Monoclinic In4O4I3Br from first principles

In4O4I3Br was modelled from ScOI (C2/m) by replacing 25% of the I by Br in an ordered pattern, then replacing Sc by In.

Structure relaxed by r2SCAN+D3(BJ) in our DFT code. Relaxed separately: the hybrid HSE06+D3(BJ) (our DFT code).

Computing times, on virtual CPUs of a shared AMD EPYC server
Method | k-points | One run
r2SCAN+D3(BJ) (our DFT code) | 7×4×7 | 3.5 min on 1 CPU
r2SCAN+D3(BJ)-ATM (our DFT code) | 7×4×7 | 2.4 min on 1 CPU
DD-r2SCANH+SOC (our DFT code) | 4×2×4 | 12 min on 8 CPUs
HSE06+D3(BJ) (our DFT code) | 4×3×4 | 2.8 min on 2 CPUs
One run is the wall time to compute the 12-atom cell from scratch, at fixed geometry with those k-points, plus any analysis of its bands, orbitals and charges, which differs between methods. One run of DD-r2SCANH+SOC (our DFT code) leaves out the run for its permittivity. Semilocal runs correct the energies, forces and stresses of HSE06+D3(BJ) (our DFT code) for a coarse k-mesh, and a single run's time leaves them out.

A machine-learned potential finds that this structure, once disturbed, distorts and gains at least 54 meV per atom. Spin-orbit coupling is left out of the properties listed below, though the crystal holds I. The formation energy's elemental references include the Br2 molecule and the I2 molecule. HSE06+D3(BJ) (our DFT code): In tests on layered crystals, this functional made a layer's own lattice about 1% too small, and put the layers about 3% too close. The HSE06+D3(BJ) k-mesh is coarse, which can put its gap about 0.05 eV off.

data_In4O4I3Br
_symmetry_space_group_name_H-M 'Cm'
_symmetry_Int_Tables_number 8
_cell_length_a 19.003
_cell_length_b 3.991
_cell_length_c 7.339
_cell_angle_alpha 90
_cell_angle_beta 93.77
_cell_angle_gamma 90
loop_
_atom_site_label
_atom_site_fract_x
_atom_site_fract_y
_atom_site_fract_z
O1 0.2546 0 0.3699
O2 0.7427 0 0.6265
O3 0.2612 0 0.8775
O4 0.7371 0 0.1159
In1 0.1956 0 0.1102
In2 0.805 0 0.8805
In3 0.1956 0 0.6151
In4 0.8009 0 0.3825
Br1 0.0915 0 0.8549
I1 0.9168 0 0.1529
I2 0.4052 0 0.6416
I3 0.5936 0 0.3725

Property | Method and value
Band gap (eV) | r2SCAN+D3(BJ) gives 1.42, HSE06+D3(BJ) gives 1.97
Formation energy (eV/atom) | r2SCAN+D3(BJ) gives −1.408, HSE06+D3(BJ) gives −1.311
Volume per atom (Å³) | r2SCAN+D3(BJ) gives 23.14, HSE06+D3(BJ) gives 22.17
Harmonic-mean electron mass (m_e) | r2SCAN+D3(BJ) gives 0.217, HSE06+D3(BJ) gives 0.206

In r2SCAN+D3(BJ) the gap is nearly direct; the valence edge is mainly I p; the conduction edge is mainly In s and I p. rVV10 in our DFT code disagrees on the band gap, giving 0.53 eV. LDA in the program VASP disagrees on the band gap, giving 0.75 eV. BEEF-vdW in the program VASP has no result, as its relaxation didn't settle in 14 steps.

At 0 K, r2SCAN+D3(BJ) finds it unstable, with imaginary vibration at the zone centre (down to 54i cm⁻¹).